Relaxed structures: Ti2CGe

In Ti2CGe, one Ti atom in 16 was replaced by Sc, V or Mo. All runs used one cell of 32 atoms, in which the atoms and the lattice relaxed.

Ti2CGe (P63/mmc), relaxed in PBE (GPAW):
{"group": "P6_3/mmc", "cell": {"a": 3.091, "c": 13.003}, "sites": [["C", "2a", 0, 0, 0], ["Ge", "2c", "1/3", "2/3", 0.25], ["Ti", "4f", "1/3", "2/3", 0.5889]]}

Sc substituting for Ti in Ti2CGe (P63/mmc), 1 in 16, relaxed in PBE (GPAW):
{"group": "P3m1", "cell": {"a": 6.213, "c": 13.04}, "sites": [["C", "1c", "2/3", "1/3", 0.0016], ["C", "1c", "2/3", "1/3", 0.4987], ["C", "3d", 0.1663, 0.3327, 0.0006], ["C", "3d", 0.1695, 0.339, 0.497], ["Ge", "1a", 0, 0, 0.2495], ["Ge", "1b", "1/3", "2/3", 0.7492], ["Ge", "3d", 0.3483, 0.1741, 0.7532], ["Ge", "3d", 0.5005, 0.0011, 0.2494], ["Sc", "1a", 0, 0, 0.5959], ["Ti", "1a", 0, 0, 0.9105], ["Ti", "1b", "1/3", "2/3", 0.0895], ["Ti", "1b", "1/3", "2/3", 0.4076], ["Ti", "3d", 0.0003, 0.5001, 0.9136], ["Ti", "3d", 0.0013, 0.5007, 0.5859], ["Ti", "3d", 0.3326, 0.1663, 0.089], ["Ti", "3d", 0.3327, 0.1664, 0.4104]]}

V substituting for Ti in Ti2CGe (P63/mmc), 1 in 16, relaxed in PBE (GPAW):
{"group": "P3m1", "cell": {"a": 6.16, "c": 12.986}, "sites": [["C", "1c", "2/3", "1/3", 0.5006], ["C", "1c", "2/3", "1/3", 0.9991], ["C", "3d", 0.1651, 0.3303, 0.5016], ["C", "3d", 0.1669, 0.3338, 0.9998], ["Ge", "1a", 0, 0, 0.2503], ["Ge", "1b", "1/3", "2/3", 0.7504], ["Ge", "3d", 0.0005, 0.5003, 0.2504], ["Ge", "3d", 0.3249, 0.1625, 0.748], ["Ti", "1a", 0, 0, 0.9118], ["Ti", "1b", "1/3", "2/3", 0.0887], ["Ti", "1b", "1/3", "2/3", 0.4131], ["Ti", "3d", 0.0001, 0.5001, 0.9096], ["Ti", "3d", 0.333, 0.1665, 0.4114], ["Ti", "3d", 0.3338, 0.1669, 0.0889], ["Ti", "3d", 0.5005, 0.0011, 0.5906], ["V", "1a", 0, 0, 0.5853]]}

Mo substituting for Ti in Ti2CGe (P63/mmc), 1 in 16, relaxed in PBE (GPAW):
{"group": "P3m1", "cell": {"a": 6.161, "c": 13.031}, "sites": [["C", "1c", "2/3", "1/3", 0.4997], ["C", "1c", "2/3", "1/3", 0.9997], ["C", "3d", 0.1667, 0.3333, 0.0002], ["C", "3d", 0.167, 0.3339, 0.4995], ["Ge", "1a", 0, 0, 0.2498], ["Ge", "1b", "1/3", "2/3", 0.7514], ["Ge", "3d", 0.0007, 0.5003, 0.2497], ["Ge", "3d", 0.3331, 0.1666, 0.7497], ["Mo", "1a", 0, 0, 0.5896], ["Ti", "1a", 0, 0, 0.9122], ["Ti", "1b", "1/3", "2/3", 0.0885], ["Ti", "1b", "1/3", "2/3", 0.4119], ["Ti", "3d", 0.0004, 0.5002, 0.9106], ["Ti", "3d", 0.3336, 0.1668, 0.0889], ["Ti", "3d", 0.3337, 0.1668, 0.4101], ["Ti", "3d", 0.5008, 0.0015, 0.5904]]}
